Relaxed structures: Ni3Sn2Sb2

Biaxial strain was applied to Ni3Sn2Sb2 in the (001) plane. Positive strain is tensile. Indices refer to the conventional cell of the ordered crystal (C2/m). The atoms and the rest of the lattice relaxed, so that the only stress is the imposed one.

Ni3Sn2Sb2 (C2/m), -1% biaxial strain in the (001) plane, relaxed in PBE:
{"group": "C2/m", "cell": {"a": 12.216, "b": 4.054, "c": 5.355, "beta": 102.41}, "sites": [["Ni", "2a", 0, 0, 0], ["Ni", "4i", 0.2202, 0, 0.3287], ["Sb", "4i", 0.172, 0, 0.809], ["Sn", "4i", 0.0709, 0.5, 0.3081]]}

Ni3Sn2Sb2 (C2/m), -1% biaxial strain in the (001) plane, relaxed in r2SCAN:
{"group": "C2/m", "cell": {"a": 12.085, "b": 4.014, "c": 5.288, "beta": 101.92}, "sites": [["Ni", "2a", 0, 0, 0], ["Ni", "4i", 0.2195, 0, 0.3283], ["Sb", "4i", 0.1727, 0, 0.8089], ["Sn", "4i", 0.0702, 0.5, 0.3074]]}

Ni3Sn2Sb2 (C2/m), +1% biaxial strain in the (001) plane, relaxed in PBE:
{"group": "C2/m", "cell": {"a": 12.463, "b": 4.136, "c": 5.259, "beta": 102.72}, "sites": [["Ni", "2a", 0, 0, 0], ["Ni", "4i", 0.2215, 0, 0.3286], ["Sb", "4i", 0.1715, 0, 0.808], ["Sn", "4i", 0.0721, 0.5, 0.3074]]}

Ni3Sn2Sb2 (C2/m), +1% biaxial strain in the (001) plane, relaxed in r2SCAN:
{"group": "C2/m", "cell": {"a": 12.33, "b": 4.095, "c": 5.194, "beta": 102.29}, "sites": [["Ni", "2a", 0, 0, 0], ["Ni", "4i", 0.2208, 0, 0.328], ["Sb", "4i", 0.1722, 0, 0.8081], ["Sn", "4i", 0.0714, 0.5, 0.307]]}

Ni3Sn2Sb2 (C2/m), +2% biaxial strain in the (001) plane, relaxed in PBE:
{"group": "C2/m", "cell": {"a": 12.586, "b": 4.177, "c": 5.217, "beta": 102.92}, "sites": [["Ni", "2a", 0, 0, 0], ["Ni", "4i", 0.2225, 0, 0.3291], ["Sb", "4i", 0.1713, 0, 0.8078], ["Sn", "4i", 0.0726, 0.5, 0.3072]]}

Ni3Sn2Sb2 (C2/m), +2% biaxial strain in the (001) plane, relaxed in r2SCAN:
{"group": "C2/m", "cell": {"a": 12.452, "b": 4.135, "c": 5.151, "beta": 102.52}, "sites": [["Ni", "2a", 0, 0, 0], ["Ni", "4i", 0.2218, 0, 0.3285], ["Sb", "4i", 0.172, 0, 0.8079], ["Sn", "4i", 0.0718, 0.5, 0.3069]]}

Ni3Sn2Sb2 (C2/m), +2% biaxial strain in the (001) plane, other dimensions held, relaxed in PBE:
{"group": "C2/m", "cell": {"a": 12.586, "b": 4.177, "c": 5.31, "beta": 102.79}, "sites": [["Ni", "2a", 0, 0, 0], ["Ni", "4i", 0.2224, 0, 0.3285], ["Sb", "4i", 0.1719, 0, 0.809], ["Sn", "4i", 0.0727, 0.5, 0.3073]]}

Ni3Sn2Sb2 (C2/m), +2% biaxial strain in the (001) plane, other dimensions held, relaxed in r2SCAN:
{"group": "C2/m", "cell": {"a": 12.452, "b": 4.135, "c": 5.245, "beta": 102.33}, "sites": [["Ni", "2a", 0, 0, 0], ["Ni", "4i", 0.2216, 0, 0.3278], ["Sb", "4i", 0.1726, 0, 0.8091], ["Sn", "4i", 0.0718, 0.5, 0.3069]]}
